Relaxed structures: AuGa

The amount of Si in AuGa was varied, by putting it in place of one Ga atom in cells of 32, 16 and 8 atoms. In each cell the atoms and the lattice relaxed.

Si substituting for Ga in AuGa (Pnma), 6.25% Si, relaxed in r2SCAN (VASP):
32
Lattice="-6.1176 0 -6.327 6.1103 0 -6.3186 6.114 -7.3356 0.0042" pbc="T T T"
Au -0.019 -0.914 -11.458
Au 3.012 -4.602 -10.658
Ga 1.096 -2.749 -9.994
Ga 7.176 -6.419 -9.94
Ga 5.024 -4.556 -9.013
Ga -1.09 -0.945 -9.017
Au 9.181 -6.419 -8.278
Au 3.077 -2.716 -8.313
Au 3.107 -6.419 -8.24
Au 6.074 -6.419 -7.486
Au 6.142 -2.757 -7.507
Au 0.028 -2.745 -7.512
Ga 8.061 -4.596 -6.793
Ga 1.964 -4.55 -6.822
Ga -4.149 -0.952 -6.826
Ga 1.947 -0.906 -6.797
Si 4.131 -6.419 -5.862
Ga 10.259 -6.419 -5.831
Ga -1.977 -2.782 -5.843
Ga 4.137 -2.72 -5.838
Au -0.016 -4.588 -5.135
Au 6.053 -4.609 -5.122
Au -0.061 -0.893 -5.126
Au 3.073 -4.648 -4.391
Au -3.041 -0.854 -4.395
Au 3.016 -0.9 -4.335
Ga 1.1 -2.753 -3.671
Ga 7.212 -6.419 -3.608
Ga -1.085 -0.907 -2.65
Ga 5.029 -4.595 -2.646
Au 3.081 -2.786 -1.99
Au 6.163 -6.419 -1.164

Si substituting for Ga in AuGa (Pnma), 6.25% Si, relaxed in PBEsol (VASP) (doubtful: it relaxed to a cell whose proportions differ from the given one's by over 8%):
32
Lattice="-6.3489 0 -6.3241 6.3024 0 -6.2782 6.3257 -6.9493 0.023" pbc="T T T"
Au -0.095 -0.863 -11.434
Au 3.082 -4.365 -10.592
Ga 1.101 -2.615 -9.934
Ga 7.409 -6.081 -9.85
Ga 5.165 -4.298 -9.001
Ga -1.161 -0.914 -9.024
Au 3.15 -2.565 -8.295
Au 3.22 -6.081 -8.216
Au 9.495 -6.081 -8.242
Au 0.061 -2.596 -7.468
Au 6.283 -6.081 -7.442
Au 6.386 -2.616 -7.445
Ga 8.308 -4.373 -6.675
Ga 2.015 -4.315 -6.725
Ga -4.311 -0.897 -6.748
Ga 1.982 -0.839 -6.698
Si 4.247 -6.081 -5.864
Ga -2.06 -2.653 -5.906
Ga 4.266 -2.559 -5.883
Ga 10.604 -6.081 -5.845
Au 6.185 -4.379 -5.104
Au -0.072 -4.349 -5.133
Au -0.141 -0.833 -5.127
Au -3.165 -0.822 -4.364
Au 3.161 -4.39 -4.341
Au 3.105 -0.847 -4.291
Ga 1.124 -2.597 -3.632
Ga 7.461 -6.081 -3.547
Ga -1.128 -0.868 -2.67
Ga 5.198 -4.344 -2.647
Au 3.173 -2.647 -1.994
Au 6.417 -6.081 -1.133

Si substituting for Ga in AuGa (Pnma), 12.5% Si, relaxed in r2SCAN (VASP):
16
Lattice="-6.3051 3.5559 -0.0408 6.3051 3.5559 0.0408 -0.0412 -3.5559 -6.3048" pbc="T T T"
Si -2.105 0.889 -5.906
Ga 4.247 0.889 -5.863
Au -0.107 -0.85 -5.113
Au -0.107 2.628 -5.113
Au -3.143 2.607 -4.38
Au 3.162 2.726 -4.34
Ga 1.19 0.889 -3.627
Ga 1.053 4.445 -3.611
Ga -1.13 -0.838 -2.681
Ga -1.13 2.616 -2.681
Au -3.181 0.889 -1.99
Au 3.184 0.889 -1.927
Au 0.093 0.889 -1.169
Au -0.046 4.445 -1.167
Ga -4.307 2.648 -0.456
Ga 1.998 2.686 -0.415

Si substituting for Ga in AuGa (Pnma), 12.5% Si, relaxed in PBEsol (VASP):
16
Lattice="-6.3032 3.4908 -0.034 6.3032 3.4908 0.034 -0.0346 -3.4908 -6.281" pbc="T T T"
Si -2.086 0.873 -5.884
Ga 4.245 0.873 -5.853
Au -0.139 -0.823 -5.113
Au -0.139 2.568 -5.113
Au -3.166 2.562 -4.342
Au 3.137 2.674 -4.308
Ga 1.182 0.873 -3.6
Ga 1.053 4.363 -3.612
Ga -1.125 -0.819 -2.673
Ga -1.125 2.565 -2.673
Au -3.162 0.873 -1.994
Au 3.218 0.873 -1.935
Au 0.001 4.363 -1.163
Au 0.118 0.873 -1.143
Ga -4.296 2.603 -0.437
Ga 2.007 2.634 -0.403

Si substituting for Ga in AuGa (Pnma), 25% Si, relaxed in r2SCAN (VASP):
8
Lattice="0 -3.5588 0 -6.3733 0 -0.0418 -0.0436 0 -6.2452" pbc="T T T"
Si -2.16 -2.669 -5.868
Au -0.039 -0.89 -5.043
Au -3.115 -0.89 -4.378
Ga -5.244 -2.669 -3.577
Ga -1.124 -0.89 -2.664
Au -3.178 -2.669 -1.971
Au -0.061 -2.669 -1.11
Ga -4.374 -0.89 -0.496

Si substituting for Ga in AuGa (Pnma), 25% Si, relaxed in PBEsol (VASP):
8
Lattice="0 -3.4565 0 -6.3794 0 -0.0519 -0.0535 0 -6.2434" pbc="T T T"
Si -2.126 -2.592 -5.887
Au -0.178 -0.864 -5.077
Au -3.169 -0.864 -4.348
Ga -5.247 -2.592 -3.63
Ga -1.141 -0.864 -2.653
Au -3.17 -2.592 -1.967
Au -6.333 -2.592 -1.189
Ga -4.369 -0.864 -0.431
